Computed properties of Gd2CoAl4Si2 (I4/mmm)

Gd2CoAl4Si2 was modelled from Y2NiAl4Si2 (I4/mmm; itself a constructed crystal) by replacing Y by Gd, then replacing Ni by Co.

Method
VASP relaxed the cell in PBEsol, with PBE PAW potentials (Al, Si, Co, Gd), a 500 eV cutoff, Gaussian smearing of 0.1 eV. A copy was also relaxed with the machine-learned potential PET-OMat-S.

Computing times, on virtual CPUs of a shared Intel Xeon server
Method | k-points | One run
PBEsol (VASP) | 8×8×8 | not given
r2SCAN (VASP) | 8×8×8 | not given
PET-OMat-S | n/a | under 1 s on 1 CPU
PBEsol+DMFT (w2dynamics) | 8×8×8 | 8 min on 8 CPUs
One run is the wall time to compute the 9-atom cell from scratch, at fixed geometry with those k-points, plus any analysis of its bands, orbitals and charges, which differs between methods. DMFT's k-points and times are for primitive cells, which can have fewer atoms, and one run covers its bands and all the iterations of its loop.

PBEsol: Without U the 4f levels lie too near the Fermi level. Bulk Gd2CoAl4Si2 was computed with parallel spins. At its relaxed geometry under PBEsol, one antiparallel start ends within 15 meV per magnetic atom, so the true order is left open.

Structure
{"space_group": "I4/mmm (No. 139)", "abc_angstrom": [4.069, 4.069, 19.316], "angles": [90, 90, 90], "sites": [["Al", "8g", 0, 0.5, 0.0667], ["Si", "4e", 0, 0, 0.3395], ["Co", "2a", 0, 0, 0], ["Gd", "4e", 0, 0, 0.1855]]}

Stability
At 0 K, PET-OMat-S finds no imaginary vibration in a supercell of 36 atoms.

Properties
Formation energy (eV/atom): PBEsol gives −0.659, PET-OMat-S gives −0.627
Spin moment per atom (μB): PBEsol gives 1.58
Volume per atom (Å³): PBEsol gives 17.77, PET-OMat-S gives 18.32
Bulk modulus (GPa): PET-OMat-S gives 89

It has no band gap in PBEsol, and the states at the Fermi level are mainly Gd d, Gd f and Co d. Dynamical mean-field theory (PBEsol+DMFT in w2dynamics; U = 7.3 eV and J = 0.88 eV on Co d; no 4f states) describes the paramagnet at 600 K. Such results depend on U and J. The paramagnet is a Fermi liquid. It has a mass enhancement of 1.0 and no large unscreened d moment.

Experiment
The measured lattice constant a is 4.1099 Å at 295 K (Huang et al., 2019), while PBEsol gives 4.069 Å. The measured lattice constant c is 19.4146 Å at 295 K (Huang et al., 2019), while PBEsol gives 19.316 Å. The measured volume per atom is 18.22 Å³ (Huang et al., 2019), while PBEsol gives 17.77 Å³.